Relaxed structures: SnSiO4

One point defect at a time was put into SnSiO4: O vacancy (3-fold site); Sn-on-Si antisite. The perfect cell has 24 atoms. Its lattice was held, and the atoms relaxed.

A neutral O vacancy (3-fold site) in SnSiO4 (Cmmm), 24-atom cell, relaxed in PBEsol (GPAW):
{"group": "Imm2", "cell": {"a": 6.436, "b": 11.825, "c": 6.278}, "sites": [["O", "2a", 0, 0, 0.2875], ["O", "2a", 0, 0, 0.7221], ["O", "2b", 0, 0.5, 0.72], ["O", "4d", 0, 0.2472, 0.2813], ["O", "4d", 0, 0.2592, 0.7146], ["O", "8e", 0.1757, 0.38, 0.0181], ["O", "8e", 0.1765, 0.1258, 0.9974], ["Si", "2a", 0, 0, 0.0048], ["Si", "2b", 0, 0.5, 0.9811], ["Si", "4d", 0, 0.2489, 0.9969], ["Sn", "4d", 0, 0.1273, 0.5092], ["Sn", "4d", 0, 0.3861, 0.4691]]}

A neutral Sn-on-Si antisite in SnSiO4 (Cmmm), 24-atom cell, relaxed in PBEsol (GPAW):
{"group": "Immm", "cell": {"a": 6.278, "b": 6.436, "c": 11.825}, "sites": [["O", "4e", 0.1955, 0.5, 0.5], ["O", "4f", 0.2144, 0.5, 0], ["O", "8l", 0, 0.1769, 0.378], ["O", "8l", 0, 0.1865, 0.1416], ["O", "8m", 0.2194, 0.5, 0.2485], ["Si", "2c", 0, 0, 0.5], ["Si", "4i", 0, 0, 0.2573], ["Sn", "2a", 0, 0, 0], ["Sn", "4j", 0, 0.5, 0.1262], ["Sn", "4j", 0, 0.5, 0.3705]]}
